Relaxed structures: Zn2As3I

A uniaxial stress strained Zn2As3I along [010]. Positive strain is tensile. Indices refer to the conventional cell of the ordered crystal (C2/c). The atoms and the rest of the lattice relaxed, so that the only stress is the imposed one.

Zn2As3I (C2/c), -1.5% uniaxial strain along [010], relaxed in PBE (GPAW):
{"group": "C2/c", "cell": {"a": 8.124, "b": 9.23, "c": 7.838, "beta": 99.95}, "sites": [["As", "4e", 0, 0.272, 0.75], ["As", "8f", 0.1319, 0.4525, 0.9672], ["I", "4e", 0, 0.1414, 0.25], ["Zn", "8f", 0.2366, 0.3614, 0.2756]]}

Zn2As3I (C2/c), -0.75% uniaxial strain along [010], relaxed in PBE (GPAW):
{"group": "C2/c", "cell": {"a": 8.103, "b": 9.301, "c": 7.825, "beta": 99.94}, "sites": [["As", "4e", 0, 0.2729, 0.75], ["As", "8f", 0.1323, 0.4527, 0.967], ["I", "4e", 0, 0.1425, 0.25], ["Zn", "8f", 0.2368, 0.3614, 0.2754]]}

Zn2As3I (C2/c), +0.75% uniaxial strain along [010], relaxed in PBE (GPAW):
{"group": "C2/c", "cell": {"a": 8.063, "b": 9.441, "c": 7.799, "beta": 99.93}, "sites": [["As", "4e", 0, 0.2747, 0.75], ["As", "8f", 0.133, 0.4532, 0.9667], ["I", "4e", 0, 0.1446, 0.25], ["Zn", "8f", 0.2373, 0.3612, 0.2752]]}

Zn2As3I (C2/c), +1.5% uniaxial strain along [010], relaxed in PBE (GPAW):
{"group": "C2/c", "cell": {"a": 8.044, "b": 9.511, "c": 7.787, "beta": 99.94}, "sites": [["As", "4e", 0, 0.2756, 0.75], ["As", "8f", 0.1333, 0.4535, 0.9665], ["I", "4e", 0, 0.1458, 0.25], ["Zn", "8f", 0.2375, 0.3611, 0.275]]}

Zn2As3I (C2/c), +1.5% uniaxial strain along [010], other dimensions held, relaxed in PBE (GPAW):
{"group": "C2/c", "cell": {"a": 8.083, "b": 9.511, "c": 7.812, "beta": 99.93}, "sites": [["As", "4e", 0, 0.2753, 0.75], ["As", "8f", 0.1326, 0.4535, 0.966], ["I", "4e", 0, 0.146, 0.25], ["Zn", "8f", 0.237, 0.3611, 0.2738]]}
